Relaxed structures: ZnS

In ZnS, one Zn atom in 18 was replaced by Zr or Ta. All runs used one cell of 36 atoms, in which the atoms and the lattice relaxed.

Zr substituting for Zn in ZnS (P63mc), 1 in 18, spin-polarized, relaxed in r2SCAN:
{"group": "R3m", "cell": {"a": 11.511, "c": 18.804}, "sites": [["S", "3a", 0, 0, 0.0207], ["S", "3a", 0, 0, 0.3476], ["S", "3a", 0, 0, 0.6831], ["S", "9b", 0.2128, 0.4256, 0.5101], ["S", "9b", 0.221, 0.1105, 0.5141], ["S", "9b", 0.2219, 0.4437, 0.8487], ["S", "18c", 0.0008, 0.332, 0.0135], ["Zn", "3a", 0, 0, 0.2224], ["Zn", "3a", 0, 0, 0.5571], ["Zn", "9b", 0.2198, 0.4397, 0.3864], ["Zn", "9b", 0.2217, 0.4434, 0.7242], ["Zn", "9b", 0.222, 0.111, 0.3891], ["Zn", "18c", 0.0035, 0.3334, 0.2225], ["Zr", "3a", 0, 0, 0.8838]]}

Zr substituting for Zn in ZnS (P63mc), 1 in 18, spin-polarized, relaxed in PBEsol:
{"group": "R3m", "cell": {"a": 11.449, "c": 18.695}, "sites": [["S", "3a", 0, 0, 0.0166], ["S", "3a", 0, 0, 0.3477], ["S", "3a", 0, 0, 0.684], ["S", "9b", 0.2133, 0.4266, 0.5108], ["S", "9b", 0.2208, 0.1104, 0.5145], ["S", "9b", 0.2222, 0.1111, 0.1813], ["S", "18c", 0.0009, 0.3355, 0.6805], ["Zn", "3a", 0, 0, 0.2227], ["Zn", "3a", 0, 0, 0.5579], ["Zn", "9b", 0.2199, 0.4398, 0.3864], ["Zn", "9b", 0.2215, 0.1108, 0.3895], ["Zn", "9b", 0.2218, 0.4437, 0.7233], ["Zn", "18c", 0.0012, 0.3381, 0.8897], ["Zr", "3a", 0, 0, 0.8813]]}

Zr substituting for Zn in ZnS (P63mc), 1 in 18, spin-polarized, relaxed in r2SCAN+rVV10:
{"group": "R3m", "cell": {"a": 11.468, "c": 18.736}, "sites": [["S", "3a", 0, 0, 0.0199], ["S", "3a", 0, 0, 0.3476], ["S", "3a", 0, 0, 0.6834], ["S", "9b", 0.2124, 0.4248, 0.51], ["S", "9b", 0.221, 0.1105, 0.5142], ["S", "9b", 0.2219, 0.4439, 0.8486], ["S", "18c", 0.0009, 0.332, 0.0135], ["Zn", "3a", 0, 0, 0.2225], ["Zn", "3a", 0, 0, 0.5574], ["Zn", "9b", 0.2197, 0.4395, 0.3864], ["Zn", "9b", 0.2218, 0.4436, 0.7241], ["Zn", "9b", 0.2219, 0.1109, 0.3893], ["Zn", "18c", 0.0002, 0.337, 0.8893], ["Zr", "3a", 0, 0, 0.8829]]}

Ta substituting for Zn in ZnS (P63mc), 1 in 18, spin-polarized, relaxed in r2SCAN:
{"group": "R3m", "cell": {"a": 11.493, "c": 18.777}, "sites": [["S", "3a", 0, 0, 0.0125], ["S", "3a", 0, 0, 0.3475], ["S", "3a", 0, 0, 0.6833], ["S", "9b", 0.2167, 0.4334, 0.5127], ["S", "9b", 0.2212, 0.1106, 0.5145], ["S", "9b", 0.2219, 0.1109, 0.1807], ["S", "18c", 0.0004, 0.3348, 0.6806], ["Ta", "3a", 0, 0, 0.882], ["Zn", "3a", 0, 0, 0.2226], ["Zn", "3a", 0, 0, 0.5573], ["Zn", "9b", 0.2204, 0.4407, 0.3871], ["Zn", "9b", 0.2214, 0.1107, 0.3897], ["Zn", "9b", 0.2221, 0.4443, 0.7226], ["Zn", "18c", 0.0017, 0.3373, 0.8897]]}

Ta substituting for Zn in ZnS (P63mc), 1 in 18, spin-polarized, relaxed in PBEsol:
{"group": "R3m", "cell": {"a": 11.417, "c": 18.651}, "sites": [["S", "3a", 0, 0, 0.0107], ["S", "3a", 0, 0, 0.3475], ["S", "3a", 0, 0, 0.6837], ["S", "9b", 0.2169, 0.4338, 0.5129], ["S", "9b", 0.221, 0.1105, 0.5147], ["S", "9b", 0.2217, 0.1108, 0.1804], ["S", "18c", 0.0005, 0.335, 0.6807], ["Ta", "3a", 0, 0, 0.8809], ["Zn", "3a", 0, 0, 0.2227], ["Zn", "3a", 0, 0, 0.5577], ["Zn", "9b", 0.2203, 0.4406, 0.3873], ["Zn", "9b", 0.2213, 0.1107, 0.3898], ["Zn", "9b", 0.2217, 0.1109, 0.0556], ["Zn", "18c", 0.002, 0.3312, 0.2231]]}

Ta substituting for Zn in ZnS (P63mc), 1 in 18, spin-polarized, relaxed in r2SCAN+rVV10:
{"group": "R3m", "cell": {"a": 11.446, "c": 18.714}, "sites": [["S", "3a", 0, 0, 0.0122], ["S", "3a", 0, 0, 0.3475], ["S", "3a", 0, 0, 0.6835], ["S", "9b", 0.2164, 0.4328, 0.5126], ["S", "9b", 0.2211, 0.1106, 0.5146], ["S", "9b", 0.2218, 0.1109, 0.1805], ["S", "18c", 0.0005, 0.3349, 0.6806], ["Ta", "3a", 0, 0, 0.8816], ["Zn", "3a", 0, 0, 0.2227], ["Zn", "3a", 0, 0, 0.5576], ["Zn", "9b", 0.2203, 0.4406, 0.3871], ["Zn", "9b", 0.2214, 0.1107, 0.3898], ["Zn", "9b", 0.2222, 0.1111, 0.0559], ["Zn", "18c", 0.002, 0.3374, 0.8897]]}
